Relaxed structures: Ti5MoCu2

One point defect at a time was put into Ti5MoCu2: Cu vacancy; Ti-on-Mo antisite. The perfect cell has 32 atoms. Its lattice was held, and the atoms relaxed.

A neutral Cu vacancy in Ti5MoCu2 (I4/mmm), 32-atom cell, relaxed in r2SCAN (doubtful: the result may have an error that comes from the set-up or the analysis):
{"group": "I4mm", "cell": {"a": 6.31, "c": 24.57}, "sites": [["Cu", "2a", 0, 0, 0.1261], ["Cu", "2a", 0, 0, 0.3735], ["Cu", "2a", 0, 0, 0.6266], ["Cu", "4b", 0, 0.5, 0.1239], ["Cu", "4b", 0, 0.5, 0.3762], ["Mo", "2a", 0, 0, 0.0028], ["Mo", "2a", 0, 0, 0.4984], ["Mo", "4b", 0, 0.5, 0.2517], ["Ti", "2a", 0, 0, 0.2541], ["Ti", "2a", 0, 0, 0.744], ["Ti", "4b", 0, 0.5, 0.498], ["Ti", "8c", 0.2383, 0.2383, 0.8147], ["Ti", "8c", 0.2421, 0.2421, 0.9354], ["Ti", "8c", 0.2451, 0.2451, 0.1874], ["Ti", "8c", 0.2476, 0.2476, 0.5627]]}

A neutral Cu vacancy in Ti5MoCu2 (I4/mmm), 32-atom cell, relaxed in PBEsol (doubtful: the result may have an error that comes from the set-up or the analysis):
{"group": "I4mm", "cell": {"a": 6.286, "c": 24.097}, "sites": [["Cu", "2a", 0, 0, 0.1263], ["Cu", "2a", 0, 0, 0.3738], ["Cu", "2a", 0, 0, 0.6261], ["Cu", "4b", 0, 0.5, 0.1241], ["Cu", "4b", 0, 0.5, 0.3761], ["Mo", "2a", 0, 0, 0.0028], ["Mo", "2a", 0, 0, 0.4986], ["Mo", "4b", 0, 0.5, 0.2516], ["Ti", "2a", 0, 0, 0.2538], ["Ti", "2a", 0, 0, 0.7441], ["Ti", "4b", 0, 0.5, 0.4981], ["Ti", "8c", 0.2391, 0.2391, 0.8141], ["Ti", "8c", 0.2426, 0.2426, 0.936], ["Ti", "8c", 0.2457, 0.2457, 0.1878], ["Ti", "8c", 0.2479, 0.2479, 0.5623]]}

A neutral Ti-on-Mo antisite in Ti5MoCu2 (I4/mmm), 32-atom cell, relaxed in r2SCAN (doubtful: the result may have an error that comes from the set-up or the analysis):
{"group": "Fmm2", "cell": {"a": 8.923, "b": 24.57, "c": 8.923}, "sites": [["Cu", "8c", 0, 0.1248, 0.502], ["Cu", "8c", 0, 0.1275, 0.9813], ["Cu", "16e", 0.2409, 0.1244, 0.756], ["Mo", "4a", 0, 0, 0.9916], ["Mo", "8b", 0.25, 0.25, 0.2496], ["Ti", "4a", 0, 0, 0.4783], ["Ti", "8c", 0, 0.0616, 0.7504], ["Ti", "8c", 0, 0.07, 0.239], ["Ti", "8c", 0, 0.187, 0.2484], ["Ti", "8c", 0, 0.1884, 0.7451], ["Ti", "8c", 0, 0.2499, 0.9961], ["Ti", "8d", 0.2307, 0, 0.26], ["Ti", "16e", 0.2452, 0.0643, 0.0028], ["Ti", "16e", 0.2491, 0.1869, 0.0013]]}

A neutral Ti-on-Mo antisite in Ti5MoCu2 (I4/mmm), 32-atom cell, relaxed in PBEsol (doubtful: the result may have an error that comes from the set-up or the analysis):
{"group": "Fmm2", "cell": {"a": 8.89, "b": 24.097, "c": 8.89}, "sites": [["Cu", "8c", 0, 0.1248, 0.4979], ["Cu", "8c", 0, 0.1274, 0.9846], ["Cu", "16e", 0.2439, 0.1246, 0.7561], ["Mo", "4a", 0, 0, 0.9936], ["Mo", "8b", 0.25, 0.25, 0.2494], ["Ti", "4a", 0, 0, 0.48], ["Ti", "8c", 0, 0.0619, 0.7496], ["Ti", "8c", 0, 0.0675, 0.2379], ["Ti", "8c", 0, 0.1872, 0.248], ["Ti", "8c", 0, 0.1884, 0.7449], ["Ti", "8c", 0, 0.2497, 0.9964], ["Ti", "8d", 0.2371, 0, 0.2605], ["Ti", "16e", 0.2457, 0.0642, 0.0033], ["Ti", "16e", 0.25, 0.1875, 0.0011]]}
